Relaxed structures: FeNiB2

In FeNiB2, every Ni atom was replaced by Co or Pd. Each began in the structure of FeNiB2, and the atoms and the lattice relaxed within its symmetry.

FePdB2 (Amm2), held on the lattice of FeNiB2, spin-polarized, relaxed in PBE (GPAW):
{"group": "Amm2", "cell": {"a": 2.995, "b": 2.924, "c": 7.355}, "sites": [["B", "2a", 0, 0, 0.5615], ["B", "2b", 0.5, 0, 0.428], ["Fe", "2a", 0, 0, 0.861], ["Pd", "2b", 0.5, 0, 0.1495]]}
